Crystal record: YHfPt4Zn2 (P-6m2)

This crystal was modelled from YHfPt4Ga2 (P-6m2) by replacing Ga by Zn.

How was it computed?
Our DFT code relaxed the cell in r2SCAN, with our DFT code's soft PAW datasets, plane waves to 500 eV, Gaussian smearing of 0.1 eV. A copy was also relaxed with PBEsol (our DFT code).

Computing times, on virtual CPUs of a shared AMD EPYC server
Method | k-points | One run
r2SCAN (our DFT code) | 11×11×5 | 96 s on 1 CPU
PBEsol (our DFT code) | 11×11×5 | 71 s on 1 CPU
MS2 (VASP) | 11×11×5 | not given
HSE06 (our DFT code) | 9×9×4 | 2.7 min on 8 CPUs
One run is the wall time to compute the 8-atom cell from scratch, at fixed geometry with those k-points, plus any analysis of its bands, orbitals and charges, which differs between methods.

The resistivity is only the part that phonons cause in a perfect, ordered crystal, by the Boltzmann equation with harmonic phonons and no thermal expansion. In tests, half of 74 compounds measured 1.1 to 2 times r2SCAN's value, or 1.2 to 2.1 times PBEsol's, in part from their defects. A quarter measured more, carbides often several times as much, and a few about a third less than was computed. Spin-orbit coupling is left out, and can matter with Hf or Pt: in tests with Ta, W, Re, Ir and Pt, leaving it out put the resistivity 4 to 36% low. The mean over directions is the inverse of the mean conductivity, and is near a polycrystal's value.

Where are the atoms?
The crystal is hexagonal (P-6m2). Its primitive cell in POSCAR format:
YHfPt4Zn2
1.0
4.3063 0 0
-2.1532 3.7294 0
0 0 8.8284
Zn Y Hf Pt
2 1 1 4
Direct
0.6667 0.3333 0.2517
0.6667 0.3333 0.7483
0 0 0
0.3333 0.6667 0.5
0 0 0.3465
0 0 0.6535
0.3333 0.6667 0.1731
0.3333 0.6667 0.8269

What does the calculation predict?
Formation energy (eV/atom): r2SCAN gives −1.003, PBEsol gives −0.903
Volume per atom (Å³): r2SCAN gives 17.72, PBEsol gives 17.39
Resistivity from phonons at 300 K (mean over directions), in μΩ cm: r2SCAN gives 20.9, PBEsol gives 19.4
Bulk modulus (GPa): PBEsol gives 162

It has no band gap in r2SCAN. It has none in HSE06 either.

What is known of its stability?
At 0 K, r2SCAN finds no imaginary vibration in a supercell of 256 atoms.